Monoclinic V4InGa from first principles

V4InGa was built from Ti4InGa (C2/m) by replacing Ti by Hf, then replacing Hf by V.

How was it computed?
We optimised the atoms and lattice with plane-wave r2SCAN, keeping the symmetry. For comparison we relaxed it with the hybrid HSE06, PBEsol and the hybrid HSE12s+SOC.

Computing times, on virtual CPUs of a shared AMD EPYC server
Method | k-points | One run
r2SCAN | 13×13×6 | 1.7 min on 1 CPU
PBEsol | 13×13×6 | 75 s on 1 CPU
r2SCAN+SOC | 13×13×6 | 92 s on 2 CPUs
HSE06 | 11×11×5 | 54 s on 6 CPUs
HSE12s+SOC | 11×11×5 | 5.8 min on 16 CPUs
One run is the wall time to compute the 6-atom cell from scratch, at fixed geometry with those k-points, plus any analysis of its bands, orbitals and charges, which differs between methods.

HSE06 tends to make a metal's bands too wide and its moments too large, so a GGA is often nearer to measurement. HSE12s+SOC tends to make a metal's bands too wide and its moments too large, so a GGA is often nearer to measurement. HSE12s is a refit of the screened hybrid HSE06, with more exact exchange of half the range. The density of states is a broadened average over interpolated bands, and can be 20% or more from the value at the Fermi level itself.

Where are the atoms?
data_V4InGa
_symmetry_space_group_name_H-M 'C2/m'
_symmetry_Int_Tables_number 12
_cell_length_a 9.431
_cell_length_b 3.157
_cell_length_c 6.331
_cell_angle_alpha 90
_cell_angle_beta 109.55
_cell_angle_gamma 90
loop_
_atom_site_label
_atom_site_fract_x
_atom_site_fract_y
_atom_site_fract_z
V1 0.3162 0 0.1671
V2 0.3118 0 0.6492
Ga1 0 0 0.5
In1 0 0 0

What does the calculation predict?
Property | Method and value
Formation energy (eV/atom) | r2SCAN gives −0.099, HSE06 gives −0.133, PBEsol gives −0.077
Volume per atom (Å³) | r2SCAN gives 14.80, HSE06 gives 14.69, PBEsol gives 14.52, HSE12s+SOC gives 14.64
Bulk modulus (GPa) | PBEsol gives 158
Density of states at E_F (states/eV per atom) | r2SCAN gives 0.75, HSE06 gives 0.44, PBEsol gives 0.81, HSE12s+SOC gives 0.45
Shear modulus (GPa) | PBEsol gives 91
Debye temperature from elasticity (K) | PBEsol gives 475
Highest phonon at Γ (cm⁻¹) | r2SCAN gives 305, HSE06 gives 321, PBEsol gives 301

It has no band gap in r2SCAN, and the states at the Fermi level are mainly V d. It has none in HSE06 or HSE12s+SOC either.

What is known of its stability?
At 0 K, r2SCAN finds no imaginary vibration at the zone centre.